Relaxed structures: Zr4Co7Ge6

In Zr4Co7Ge6, one Zr atom in 8 was replaced by Ca or Ag. All runs used one cell of 34 atoms, in which the atoms and the lattice relaxed.

Ca substituting for Zr in Zr4Co7Ge6 (Im-3m), 1 in 8, relaxed in r2SCAN:
{"group": "R-3m", "cell": {"a": 11.107, "c": 13.575}, "sites": [["Ca", "3a", 0, 0, 0], ["Co", "6c", 0, 0, 0.2516], ["Co", "18f", 0, 0.2565, 0], ["Co", "18g", 0, 0.2487, 0.5], ["Ge", "18h", 0.106, 0.212, 0.6437], ["Ge", "18h", 0.1079, 0.2158, 0.1422], ["Zr", "3b", 0, 0, 0.5], ["Zr", "9d", 0, 0.5, 0.5], ["Zr", "9e", 0, 0.5, 0]]}

Ca substituting for Zr in Zr4Co7Ge6 (Im-3m), 1 in 8, relaxed in PBEsol:
{"group": "R-3m", "cell": {"a": 11.041, "c": 13.501}, "sites": [["Ca", "3a", 0, 0, 0], ["Co", "6c", 0, 0, 0.2517], ["Co", "18f", 0, 0.2561, 0], ["Co", "18g", 0, 0.2489, 0.5], ["Ge", "18h", 0.1056, 0.2113, 0.644], ["Ge", "18h", 0.1072, 0.2144, 0.1428], ["Zr", "3b", 0, 0, 0.5], ["Zr", "9d", 0, 0.5, 0.5], ["Zr", "9e", 0, 0.5, 0]]}

Ca substituting for Zr in Zr4Co7Ge6 (Im-3m), 1 in 8, relaxed in HSE06:
{"group": "R-3m", "cell": {"a": 11.056, "c": 13.522}, "sites": [["Ca", "3a", 0, 0, 0], ["Co", "6c", 0, 0, 0.2511], ["Co", "18f", 0, 0.2566, 0], ["Co", "18g", 0, 0.2485, 0.5], ["Ge", "18h", 0.106, 0.212, 0.6437], ["Ge", "18h", 0.1081, 0.2161, 0.1421], ["Zr", "3b", 0, 0, 0.5], ["Zr", "9d", 0, 0.5, 0.5], ["Zr", "9e", 0, 0.5, 0]]}

Ag substituting for Zr in Zr4Co7Ge6 (Im-3m), 1 in 8, relaxed in r2SCAN:
{"group": "R-3m", "cell": {"a": 11.029, "c": 13.592}, "sites": [["Ag", "3b", 0, 0, 0.5], ["Co", "6c", 0, 0, 0.244], ["Co", "18f", 0, 0.2513, 0], ["Co", "18g", 0, 0.2526, 0.5], ["Ge", "18h", 0.104, 0.208, 0.6413], ["Ge", "18h", 0.1069, 0.2137, 0.1421], ["Zr", "3a", 0, 0, 0], ["Zr", "9d", 0, 0.5, 0.5], ["Zr", "9e", 0, 0.5, 0]]}

Ag substituting for Zr in Zr4Co7Ge6 (Im-3m), 1 in 8, relaxed in PBEsol:
{"group": "R-3m", "cell": {"a": 10.962, "c": 13.525}, "sites": [["Ag", "3b", 0, 0, 0.5], ["Co", "6c", 0, 0, 0.2435], ["Co", "18f", 0, 0.2517, 0], ["Co", "18g", 0, 0.2515, 0.5], ["Ge", "18h", 0.1031, 0.2063, 0.6421], ["Ge", "18h", 0.1066, 0.2132, 0.1423], ["Zr", "3a", 0, 0, 0], ["Zr", "9d", 0, 0.5, 0.5], ["Zr", "9e", 0, 0.5, 0]]}

Ag substituting for Zr in Zr4Co7Ge6 (Im-3m), 1 in 8, relaxed in HSE06:
{"group": "R-3m", "cell": {"a": 10.988, "c": 13.518}, "sites": [["Ag", "3b", 0, 0, 0.5], ["Co", "6c", 0, 0, 0.2448], ["Co", "18f", 0, 0.2513, 0], ["Co", "18g", 0, 0.2544, 0.5], ["Ge", "18h", 0.1041, 0.2083, 0.6404], ["Ge", "18h", 0.1066, 0.2132, 0.1422], ["Zr", "3a", 0, 0, 0], ["Zr", "9d", 0, 0.5, 0.5], ["Zr", "9e", 0, 0.5, 0]]}
